Tetragonal TaRuAl2 from first principles

TaRuAl2 was built from NbRuAl2 (I-4m2; itself made from NbAl3 by substitution) by replacing Nb by Ta.

r2SCAN: meta-GGA DFT (our DFT code), gave the structure
PBEsol: plane-wave DFT (our DFT code), relaxed for itself

Computing times, on virtual CPUs of a shared Intel Xeon (Granite Rapids) server
Method | k-points | One run
r2SCAN (our DFT code) | 10×10×10 | 65 s on 1 CPU
r2SCAN (VASP) | 10×10×10 | not given
PBEsol (our DFT code) | 10×10×10 | 25 s on 1 CPU
r2SCAN+SOC (our DFT code) | 10×10×10 | 2.6 min on 2 CPUs
One run is the wall time to compute the 4-atom cell from scratch, at fixed geometry with those k-points, plus any analysis of its bands, orbitals and charges, which differs between methods.

The plasma energy is the unscreened one, from the bands' slopes on the Fermi surface, which was sampled on a fine grid of its own, and not on the k-mesh. It is not the plasmon's energy, which is shifted by transitions between bands. Among metals that have been measured, Drude fits to optical data mostly come within 10% of such values for simple and noble metals. They are up to about 40% lower for transition metals and their compounds, and lower still for strongly correlated ones. The mean over directions is a root mean square, and can be far from the value in any one direction: here the values in the basal plane and along c differ by a factor of up to 2.0. Spin-orbit coupling can matter with Ta: in tests on metals with 5d elements, it lowered the plasma energy by 5% typically and 17% at most. The product ρλ of resistivity and mean free path follows from the Fermi surface alone, which was sampled on a fine grid of its own, and not on the k-mesh. It assumes one mean free path λ for all electrons, and gives neither ρ nor λ by itself. The smaller it is, the less resistivity a thin film's or wire's surfaces add. As a guide to real films it is rough: among metals that have been measured, fits to resistivity against thickness match it for some, and are larger for most, at times tenfold. The mean over directions is a harmonic one, and can be far from the value in any one direction: here the values in the basal plane and along c differ by a factor of up to 3.9. Spin-orbit coupling can matter with Ta: in tests on W and Pt, it raised ρλ by 10 to 25%.

The crystal is tetragonal, I-4m2 (No. 119), with a = 3.953 Å, c = 7.729 Å. Its sites are Al 2b (0, 0, 1/2), 2c (0, 1/2, 1/4); Ta 2a (0, 0, 0); Ru 2d (1/2, 0, 1/4).

Method | Formation energy (eV/atom) | Volume per atom (Å³) | Drude plasma energy (mean over directions), in eV | Resistivity times mean free path, ρλ (mean over directions), in 10⁻¹⁶ Ω m²
r2SCAN | −0.384 | 15.10 | 4.34 | 14.0
PBEsol | −0.323 | 14.96 | 4.20 | 13.8

It has no band gap in r2SCAN, and the states at the Fermi level are mainly Ru d and Ta d.

At 0 K, the machine-learned potential SevenNet-0 finds almost no stiffness against one strain.